Crystal record: Hf4TiC5 (Immm)

The starting structure is that of HfC (Fm-3m), with 1/5 of the Hf replaced by Ti in one ordered arrangement.

How was it computed?
We optimised the atoms and lattice with plane-wave r2SCAN in VASP, keeping the symmetry. For comparison we relaxed it with PBEsol (Quantum ESPRESSO) and the machine-learned potential MACE-MPA-0.

Computing times, on virtual CPUs of a shared Intel Xeon server
Method | k-points | One run
r2SCAN (VASP) | 9×9×9 | not given
r2SCAN (GPAW) | 9×9×9 | 20 min on 8 CPUs
PBEsol (Quantum ESPRESSO) | 9×9×9 | not given
MACE-MPA-0 | n/a | under 1 s on 1 CPU
One run is the wall time to compute the 10-atom cell from scratch, at fixed geometry with those k-points, plus any analysis of its bands, orbitals and charges, which differs between methods.

The formation energy's elemental references include diamond-cubic C. The density of states is a broadened average over interpolated bands, and can be 20% or more from the value at the Fermi level itself.

What does the calculation predict?
Property | Method and value
Formation energy (eV/atom) | r2SCAN gives −1.123, PBEsol gives −0.967, MACE-MPA-0 gives −0.969
Volume per atom (Å³) | r2SCAN gives 12.03, PBEsol gives 11.81, MACE-MPA-0 gives 12.19
Bulk modulus (GPa) | MACE-MPA-0 gives 270
Density of states at E_F (states/eV per atom) | r2SCAN gives 0.12, PBEsol gives 0.14

It has no band gap in r2SCAN, and the states at the Fermi level are mainly C p and Hf d.

What is known of its stability?
At 0 K, MACE-MPA-0 finds no imaginary vibration in a supercell of 80 atoms.

Where are the atoms?
Orthorhombic, Immm (No. 71), with a = 3.241 Å, b = 4.585 Å, c = 16.189 Å
C 4j (0, 1/2, 0.0962), 4j (1/2, 0, 0.1999), 2b (1/2, 0, 0)
Ti 2c (0, 0, 1/2)
Hf 4i (0, 0, 0.0983), 4i (0, 0, 0.3014)